Relaxed structures: ZnGa2S2Te2

One point defect at a time was put into ZnGa2S2Te2: S vacancy (site 2 of 2); Zn vacancy; Ga-on-Zn antisite. The perfect cell has 35 atoms. Its lattice was held, and the atoms relaxed.

ZnGa2S2Te2 (P1), relaxed in r2SCAN:
35
Lattice="-8.4345 2.656 -5.603 -2.7012 -8.4233 5.5944 -8.3148 3.1228 5.6196" pbc="T T T"
Ga -8.21 0.057 -2.83
Te -9.844 1.666 -1.571
S -6.965 -1.274 -1.395
Ga -8.345 -2.559 -0.064
Ga -13.94 3.215 -0.05
Zn -11.131 -5.753 0.009
Zn -11.149 0.019 0.02
Zn -5.572 0.017 0.019
S -9.686 -1.277 1.332
S -4.109 -1.279 1.33
S -15.282 4.498 1.345
Te -12.618 -4.16 1.526
Te -7.041 -4.162 1.524
Te -12.636 1.612 1.538
Te -7.059 1.61 1.536
Ga -10.929 -2.595 2.776
Ga -5.352 -2.597 2.775
Ga -10.948 3.177 2.788
Te -6.968 -6.76 4.022
Te -18.14 -0.983 4.037
Te -12.563 -0.986 4.035
Te -6.986 -0.988 4.033
S -15.262 -3.923 4.213
S -9.685 -3.925 4.211
S -4.108 -3.927 4.21
S -9.703 1.847 4.223
Ga -11.064 -5.21 5.543
Ga -5.487 -5.213 5.541
Zn -13.869 -2.633 5.627
Zn -8.292 -2.635 5.625
Ga -11.082 0.562 5.554
S -12.406 -3.928 6.938
S -6.829 -3.93 6.937
Te -9.778 -1.041 7.142
Ga -8.072 -5.249 8.381

ZnGa2S2Te2 (P1), relaxed in PBEsol:
35
Lattice="-8.3248 2.6294 -5.5614 -2.6677 -8.3319 5.5586 -8.2081 3.0825 5.5758" pbc="T T T"
Ga -8.102 0.058 -2.808
Te -9.755 1.668 -1.579
S -6.834 -1.286 -1.407
Ga -8.235 -2.528 -0.063
Ga -13.758 3.18 -0.053
Zn -10.99 -5.691 0.018
Zn -11.008 0.015 0.025
Zn -5.503 0.013 0.023
S -9.536 -1.224 1.345
S -4.031 -1.226 1.343
S -15.058 4.484 1.355
Te -12.485 -4.147 1.542
Te -6.98 -4.149 1.54
Te -12.503 1.559 1.55
Te -6.998 1.557 1.547
Ga -10.788 -2.568 2.758
Ga -5.282 -2.569 2.756
Ga -10.805 3.139 2.766
Te -6.918 -6.666 3.977
Te -17.946 -0.956 3.989
Te -12.441 -0.958 3.987
Te -6.936 -0.96 3.984
S -15.025 -3.91 4.161
S -9.52 -3.911 4.159
S -4.015 -3.913 4.157
S -9.538 1.795 4.166
Ga -10.92 -5.154 5.503
Ga -5.415 -5.156 5.501
Ga -10.938 0.552 5.511
Zn -13.693 -2.61 5.591
Zn -8.188 -2.612 5.589
S -6.716 -3.852 6.909
S -12.221 -3.85 6.911
Te -9.683 -1.068 7.113
Ga -7.968 -5.195 8.322

A neutral S vacancy (site 2 of 2) in ZnGa2S2Te2 (P1), 35-atom cell, relaxed in r2SCAN:
34
Lattice="-8.4345 2.656 -5.603 -2.7012 -8.4233 5.5944 -8.3148 3.1228 5.6196" pbc="T T T"
Ga -8.255 0.05 -2.783
Te -9.877 1.614 -1.51
S -7.032 -1.307 -1.345
Ga -13.924 3.259 -0.058
Ga -8.425 -2.565 0.028
Zn -5.594 0.016 0.001
Zn -0.031 -0.024 0.008
Zn -11.114 -0.057 0.158
S -4.126 -1.319 1.283
Te -7.09 1.826 1.271
S -15.321 4.47 1.359
Te -12.709 -4.282 1.523
S -9.817 -1.486 1.508
Te -12.649 1.628 1.538
Te -7.108 -4.165 1.609
Ga -10.884 3.185 2.701
Ga -5.341 -2.611 2.767
Ga -10.997 -2.984 3.09
Te -6.966 -0.89 3.937
Te -6.92 -6.803 3.999
Te -12.564 -1.038 4.007
Te -18.179 -0.978 4.062
S -15.295 -3.86 4.202
S -4.087 -3.904 4.229
S -9.686 1.813 4.157
Ga -10.993 -4.852 5.118
Ga -5.429 -5.262 5.513
Ga -11.088 0.54 5.483
Zn -13.931 -2.565 5.663
Zn -7.82 -2.266 5.931
S -12.41 -3.902 6.822
S -6.744 -3.965 6.956
Te -9.786 -1.075 7.117
Ga -8.138 -5.228 8.357

A neutral S vacancy (site 2 of 2) in ZnGa2S2Te2 (P1), 35-atom cell, relaxed in PBEsol:
34
Lattice="-8.3248 2.6294 -5.5614 -2.6677 -8.3319 5.5586 -8.2081 3.0825 5.5758" pbc="T T T"
Ga -8.146 0.05 -2.764
Te -9.769 1.626 -1.504
S -6.901 -1.322 -1.359
Ga -13.749 3.21 -0.063
Ga -8.31 -2.537 0.025
Zn -5.524 0.008 0.005
Zn -0.031 -0.027 0.013
Zn -10.974 -0.053 0.161
S -4.052 -1.264 1.302
Te -7.032 1.776 1.273
S -15.097 4.452 1.368
Te -12.567 -4.269 1.549
S -9.667 -1.433 1.522
Te -7.046 -4.16 1.62
Te -12.515 1.575 1.554
Ga -5.281 -2.584 2.75
Ga -10.734 3.143 2.674
Ga -10.833 -2.939 3.067
Te -6.931 -0.863 3.879
Te -6.86 -6.717 3.959
Te -17.983 -0.952 4.014
Te -12.439 -1.01 3.951
S -9.52 1.762 4.106
S -15.059 -3.854 4.152
S -3.992 -3.881 4.178
Ga -10.815 -4.779 5.081
Ga -10.95 0.533 5.443
Ga -5.349 -5.209 5.479
Zn -13.752 -2.549 5.62
Zn -7.755 -2.255 5.869
S -12.216 -3.829 6.793
S -6.635 -3.896 6.926
Te -9.702 -1.097 7.092
Ga -8.033 -5.182 8.3

A neutral Zn vacancy in ZnGa2S2Te2 (P1), 35-atom cell, relaxed in r2SCAN:
34
Lattice="-8.4345 2.656 -5.603 -2.7012 -8.4233 5.5944 -8.3148 3.1228 5.6196" pbc="T T T"
Ga -8.099 0.129 -2.83
Te -9.848 1.74 -1.678
S -6.927 -1.203 -1.331
Ga -8.359 -2.399 -0.025
Zn -11.149 0.1 -0.035
Ga -14.01 3.202 0.017
Zn -5.545 0.085 0.102
Te -11.905 -4.277 0.961
S -4.127 -1.355 1.344
S -9.655 -1.104 1.376
S -15.24 4.506 1.365
Te -7.147 -4.164 1.495
Te -12.683 1.545 1.515
Te -7.132 1.648 1.585
Ga -10.843 -2.591 2.722
Ga -5.437 -2.614 2.771
Ga -10.997 3.019 2.859
Te -12.597 -1.132 4.033
Te -7.034 -0.992 4.041
Te -18.413 -0.576 4.016
Te -6.942 -6.763 4.05
S -15.392 -3.887 4.223
S -9.677 -3.932 4.241
S -4.154 -3.896 4.217
S -9.758 1.773 4.291
Ga -11.117 -5.195 5.537
Ga -11.157 0.5 5.503
Ga -5.394 -5.327 5.586
Zn -8.17 -2.745 5.617
Zn -13.949 -2.699 5.663
S -12.502 -4.004 6.972
S -6.782 -4.037 7.007
Te -9.61 -1.134 7.185
Ga -8.224 -5.171 8.469

A neutral Zn vacancy in ZnGa2S2Te2 (P1), 35-atom cell, relaxed in PBEsol:
34
Lattice="-8.3248 2.6294 -5.5614 -2.6677 -8.3319 5.5586 -8.2081 3.0825 5.5758" pbc="T T T"
Ga -8.002 0.138 -2.807
Te -9.764 1.756 -1.695
S -6.807 -1.219 -1.352
Ga -8.254 -2.379 -0.029
Zn -11.009 0.098 -0.039
Ga -13.825 3.175 0.016
Zn -5.483 0.076 0.101
Te -11.718 -4.301 0.94
S -4.053 -1.313 1.35
S -9.511 -1.054 1.377
S -15.026 4.508 1.372
Te -7.09 -4.152 1.514
Te -12.55 1.494 1.528
Te -7.075 1.585 1.595
Ga -10.697 -2.573 2.691
Ga -5.372 -2.587 2.756
Ga -10.858 2.992 2.836
Te -6.901 -6.663 4.002
Te -12.46 -1.101 3.978
Te -6.984 -0.96 4.001
Te -18.226 -0.574 3.993
S -15.156 -3.872 4.175
S -9.511 -3.921 4.192
S -4.068 -3.885 4.174
S -9.584 1.784 4.274
Ga -10.972 -5.14 5.5
Ga -10.996 0.489 5.46
Ga -5.322 -5.296 5.56
Zn -13.769 -2.666 5.626
Zn -8.061 -2.725 5.587
S -12.319 -3.925 6.946
S -6.67 -3.973 6.986
Te -9.512 -1.145 7.143
Ga -8.136 -5.117 8.42

A neutral Ga-on-Zn antisite in ZnGa2S2Te2 (P1), 35-atom cell, relaxed in r2SCAN:
35
Lattice="-8.4345 2.656 -5.603 -2.7012 -8.4233 5.5944 -8.3148 3.1228 5.6196" pbc="T T T"
Ga -8.195 0.029 -2.792
Te -9.841 1.655 -1.574
S -6.934 -1.275 -1.367
Ga -13.929 3.176 -0.082
Ga -11.091 -5.734 -0.007
Ga -8.314 -2.549 -0.037
Zn -11.15 0.012 0.018
Zn -5.559 0.022 0.045
S -9.691 -1.276 1.334
S -4.118 -1.272 1.364
S -15.257 4.459 1.366
Te -7.042 -4.189 1.532
Te -12.634 -4.143 1.547
Te -12.63 1.599 1.532
Te -7.069 1.618 1.542
Ga -10.921 -2.58 2.794
Ga -5.368 -2.6 2.777
Ga -10.957 3.196 2.757
Te -6.982 -6.765 4.021
Te -12.583 -0.991 4.022
Te -7.018 -1 4.018
Te -18.119 -0.908 3.983
S -15.274 -3.918 4.195
S -9.685 -3.93 4.207
S -4.109 -3.925 4.202
S -9.728 1.87 4.232
Ga -11.071 -5.21 5.536
Ga -5.5 -5.203 5.522
Zn -13.878 -2.635 5.604
Zn -8.298 -2.64 5.626
Ga -11.102 0.542 5.584
S -12.41 -3.911 6.917
S -6.828 -3.918 6.934
Te -9.758 -1.063 7.168
Ga -8.069 -5.247 8.358

A neutral Ga-on-Zn antisite in ZnGa2S2Te2 (P1), 35-atom cell, relaxed in PBEsol:
35
Lattice="-8.3248 2.6294 -5.5614 -2.6677 -8.3319 5.5586 -8.2081 3.0825 5.5758" pbc="T T T"
Ga -8.097 0.027 -2.769
Te -9.758 1.655 -1.574
S -6.818 -1.309 -1.386
Ga -13.742 3.159 -0.08
Ga -10.954 -5.648 -0.008
Ga -8.212 -2.529 -0.026
Zn -11.02 0.011 0.027
Zn -5.497 -0.002 0.037
S -9.549 -1.22 1.349
S -4.04 -1.222 1.37
S -15.065 4.469 1.362
Te -12.505 -4.151 1.583
Te -6.981 -4.186 1.564
Te -12.5 1.562 1.561
Te -7.008 1.551 1.55
Ga -10.805 3.18 2.734
Ga -10.771 -2.557 2.78
Ga -5.294 -2.575 2.759
Te -17.937 -0.884 3.922
Te -6.946 -6.676 3.976
Te -6.956 -0.963 3.971
Te -12.443 -0.946 3.967
S -15.033 -3.893 4.142
S -9.515 -3.924 4.155
S -4.019 -3.917 4.154
S -9.557 1.824 4.172
Ga -10.923 -5.154 5.501
Ga -5.426 -5.165 5.481
Zn -13.694 -2.592 5.565
Zn -8.178 -2.622 5.58
Ga -10.938 0.532 5.55
S -12.218 -3.814 6.884
S -6.707 -3.845 6.905
Te -9.659 -1.112 7.144
Ga -7.965 -5.201 8.287
